Relaxed structures: GeBiSbTe4

In a sheet of GeBiSbTe4, every Bi atom was replaced by Sc, Ga or In. Each began in the structure of GeBiSbTe4, and the atoms and the in-plane lattice relaxed within its symmetry.

A sheet of GeScSbTe4, relaxed in PBEsol (VASP):
7
Lattice="-4.1489 0 0 2.0745 -3.5931 0 0 0 23.6279" pbc="T T F"
Te 0 0 6.311
Ge -2.074 -1.198 7.726
Te 0 -2.395 9.819
Sb 0 0 11.555
Te -2.074 -1.198 13.634
Sc 0 -2.395 15.48
Te 0 0 16.973

A sheet of GeGaSbTe4, unstable to distortion according to a learned potential, relaxed in PBEsol (VASP):
7
Lattice="-4.0997 0 0 2.0498 -3.5504 0 0 0 23.4637" pbc="T T F"
Te 0 0 6.225
Ge -2.05 -1.183 7.68
Te 0 -2.367 9.733
Sb 0 0 11.572
Te -2.05 -1.183 13.532
Ga 0 -2.367 15.43
Te 0 0 16.77

A sheet of GeInSbTe4, relaxed in PBEsol (VASP):
7
Lattice="-4.1976 0 0 2.0988 -3.6352 0 0 0 23.7002" pbc="T T F"
Te 0 0 6.392
Ge -2.099 -1.212 7.799
Te 0 -2.423 9.837
Sb 0 0 11.593
Te -2.099 -1.212 13.563
In 0 -2.423 15.53
Te 0 0 17.029

A sheet of GeInSbTe4, held on the lattice of GeBiSbTe4, relaxed in PBEsol (VASP):
7
Lattice="-4.2261 0 0 2.113 -3.6599 0 0 0 24.1158" pbc="T T F"
Te 0 0 6.65
Ge -2.113 -1.22 8.044
Te 0 -2.44 10.075
Sb 0 0 11.815
Te -2.113 -1.22 13.77
In 0 -2.44 15.732
Te 0 0 17.217
